Relaxed structures: LiBr

Hydrostatic pressure was applied to LiBr. The atoms and the lattice relaxed at each pressure.

LiBr (Fm-3m), at 20 GPa, relaxed in PBEsol (VASP):
{"group": "Fm-3m", "cell": {"a": 4.843}, "sites": [["Br", "4b", 0, 0, 0.5], ["Li", "4a", 0, 0, 0]]}
